Relaxed structures: V4MoAl

In V4MoAl, a fraction x of the Mo atoms was replaced by W. Every composition used one cell of 12 atoms with 2 of these sites, and the atoms and the lattice relaxed.

V4MoAl (P4/mmm), relaxed in vdW-DF3-opt1 (Quantum ESPRESSO):
{"group": "P4/mmm", "cell": {"a": 3.056, "c": 8.782}, "sites": [["Al", "1d", 0.5, 0.5, 0.5], ["Mo", "1a", 0, 0, 0], ["V", "2g", 0, 0, 0.3249], ["V", "2h", 0.5, 0.5, 0.1745]]}

V4MoAl (P4/mmm), relaxed in r2SCAN+SOC (our DFT code):
{"group": "P4/mmm", "cell": {"a": 3.075, "c": 8.818}, "sites": [["Al", "1d", 0.5, 0.5, 0.5], ["Mo", "1a", 0, 0, 0], ["V", "2g", 0, 0, 0.3251], ["V", "2h", 0.5, 0.5, 0.1744]]}

V8MoWAl2 (I4/mmm), relaxed in PBEsol (our DFT code):
{"group": "I4/mmm", "cell": {"a": 4.323, "c": 17.563}, "sites": [["Al", "4d", 0, 0.5, 0.25], ["Mo", "2b", 0, 0, 0.5], ["V", "4e", 0, 0, 0.1617], ["V", "4e", 0, 0, 0.3377], ["V", "8g", 0, 0.5, 0.0873], ["W", "2a", 0, 0, 0]]}

V8MoWAl2 (I4/mmm), relaxed in vdW-DF3-opt1 (Quantum ESPRESSO):
{"group": "I4/mmm", "cell": {"a": 4.328, "c": 17.567}, "sites": [["Al", "4d", 0, 0.5, 0.25], ["Mo", "2b", 0, 0, 0.5], ["V", "4e", 0, 0, 0.162], ["V", "4e", 0, 0, 0.3374], ["V", "8g", 0, 0.5, 0.0875], ["W", "2a", 0, 0, 0]]}

V8MoWAl2 (I4/mmm), relaxed in r2SCAN+SOC (our DFT code):
{"group": "I4/mmm", "cell": {"a": 4.353, "c": 17.635}, "sites": [["Al", "4d", 0, 0.5, 0.25], ["Mo", "2b", 0, 0, 0.5], ["V", "4e", 0, 0, 0.162], ["V", "4e", 0, 0, 0.3373], ["V", "8g", 0, 0.5, 0.0874], ["W", "2a", 0, 0, 0]]}

V8MoWAl2 (I4/mmm), relaxed in HSE06 (our DFT code):
{"group": "I4/mmm", "cell": {"a": 4.343, "c": 17.53}, "sites": [["Al", "4d", 0, 0.5, 0.25], ["Mo", "2b", 0, 0, 0.5], ["V", "4e", 0, 0, 0.1611], ["V", "4e", 0, 0, 0.3384], ["V", "8g", 0, 0.5, 0.0878], ["W", "2a", 0, 0, 0]]}

V8MoWAl2 (I4/mmm), relaxed in HISS (our DFT code):
{"group": "I4/mmm", "cell": {"a": 4.339, "c": 17.407}, "sites": [["Al", "4d", 0, 0.5, 0.25], ["Mo", "2b", 0, 0, 0.5], ["V", "4e", 0, 0, 0.1609], ["V", "4e", 0, 0, 0.3387], ["V", "8g", 0, 0.5, 0.0881], ["W", "2a", 0, 0, 0]]}

V4WAl (P4/mmm), relaxed in r2SCAN (our DFT code):
{"group": "P4/mmm", "cell": {"a": 3.081, "c": 8.823}, "sites": [["Al", "1d", 0.5, 0.5, 0.5], ["V", "2g", 0, 0, 0.3245], ["V", "2h", 0.5, 0.5, 0.1751], ["W", "1a", 0, 0, 0]]}

V4WAl (P4/mmm), relaxed in PBEsol (our DFT code):
{"group": "P4/mmm", "cell": {"a": 3.06, "c": 8.787}, "sites": [["Al", "1d", 0.5, 0.5, 0.5], ["V", "2g", 0, 0, 0.3239], ["V", "2h", 0.5, 0.5, 0.175], ["W", "1a", 0, 0, 0]]}

V4WAl (P4/mmm), relaxed in r2SCAN+SOC (our DFT code):
{"group": "P4/mmm", "cell": {"a": 3.08, "c": 8.824}, "sites": [["Al", "1d", 0.5, 0.5, 0.5], ["V", "2g", 0, 0, 0.3244], ["V", "2h", 0.5, 0.5, 0.1751], ["W", "1a", 0, 0, 0]]}

V4WAl (P4/mmm), relaxed in HSE06 (our DFT code):
{"group": "P4/mmm", "cell": {"a": 3.074, "c": 8.777}, "sites": [["Al", "1d", 0.5, 0.5, 0.5], ["V", "2g", 0, 0, 0.3223], ["V", "2h", 0.5, 0.5, 0.1763], ["W", "1a", 0, 0, 0]]}

V4WAl (P4/mmm), relaxed in HISS (our DFT code):
{"group": "P4/mmm", "cell": {"a": 3.067, "c": 8.738}, "sites": [["Al", "1d", 0.5, 0.5, 0.5], ["V", "2g", 0, 0, 0.3218], ["V", "2h", 0.5, 0.5, 0.177], ["W", "1a", 0, 0, 0]]}
